Relaxed structures: BiTeI

Biaxial strain was applied to a sheet of BiTeI in its plane. Positive strain is tensile. Only the atoms relaxed in the strained cells.

A sheet of BiTeI, relaxed in PBE+rVV10L (VASP):
3
Lattice="4.3723 0 0 -2.1862 3.7865 0 0 0 16.8002" pbc="T T F"
Te 0 2.524 6.49
Bi 0 0 8.218
I 2.186 1.262 10.298

A sheet of BiTeI, relaxed in BLYP (SIESTA):
3
Lattice="4.5695 0 0 -2.2848 3.9573 0 0 0 16.8002" pbc="T T F"
Te 0 2.638 6.489
Bi 0 0 8.207
I 2.285 1.319 10.31

A sheet of BiTeI, -1% biaxial strain in its plane, relaxed in PBEsol (GPAW):
3
Lattice="4.2828 0 0 -2.1414 3.709 0 0 0 16.8002" pbc="T T F"
Te 0 2.473 6.49
Bi 0 0 8.221
I 2.141 1.236 10.295

A sheet of BiTeI, -1% biaxial strain in its plane, relaxed in r2SCAN (GPAW):
3
Lattice="4.3477 0 0 -2.1738 3.7652 0 0 0 16.8002" pbc="T T F"
Te 0 2.51 6.494
Bi 0 0 8.21
I 2.174 1.255 10.302

A sheet of BiTeI, -1% biaxial strain in its plane, relaxed in BLYP (SIESTA):
3
Lattice="4.5236 0 0 -2.2618 3.9175 0 0 0 16.8002" pbc="T T F"
Te 0 2.612 6.467
Bi 0 0 8.208
I 2.262 1.306 10.331

A sheet of BiTeI, +1% biaxial strain in its plane, relaxed in PBEsol (GPAW):
3
Lattice="4.3693 0 0 -2.1847 3.784 0 0 0 16.8002" pbc="T T F"
Te 0 2.523 6.534
Bi 0 0 8.221
I 2.185 1.261 10.252

A sheet of BiTeI, +1% biaxial strain in its plane, relaxed in r2SCAN (GPAW):
3
Lattice="4.4355 0 0 -2.2177 3.8413 0 0 0 16.8002" pbc="T T F"
Te 0 2.561 6.536
Bi 0 0 8.21
I 2.218 1.28 10.261

A sheet of BiTeI, +1% biaxial strain in its plane, relaxed in BLYP (SIESTA):
3
Lattice="4.6149 0 0 -2.3075 3.9967 0 0 0 16.8002" pbc="T T F"
Te 0 2.664 6.51
Bi 0 0 8.207
I 2.307 1.332 10.289

A sheet of BiTeI, +2% biaxial strain in its plane, relaxed in PBEsol (GPAW):
3
Lattice="4.4126 0 0 -2.2063 3.8214 0 0 0 16.8002" pbc="T T F"
Te 0 2.548 6.556
Bi 0 0 8.221
I 2.206 1.274 10.23

A sheet of BiTeI, +2% biaxial strain in its plane, relaxed in PBE+rVV10L (VASP):
3
Lattice="4.46 0 0 -2.23 3.8625 0 0 0 16.8002" pbc="T T F"
Te 0 2.575 6.533
Bi 0 0 8.218
I 2.23 1.287 10.255

A sheet of BiTeI, +2% biaxial strain in its plane, relaxed in r2SCAN (GPAW):
3
Lattice="4.4794 0 0 -2.2397 3.8793 0 0 0 16.8002" pbc="T T F"
Te 0 2.586 6.558
Bi 0 0 8.209
I 2.24 1.293 10.239

A sheet of BiTeI, +2% biaxial strain in its plane, relaxed in BLYP (SIESTA):
3
Lattice="4.6606 0 0 -2.3303 4.0362 0 0 0 16.8002" pbc="T T F"
Te 0 2.691 6.531
Bi 0 0 8.207
I 2.33 1.345 10.269
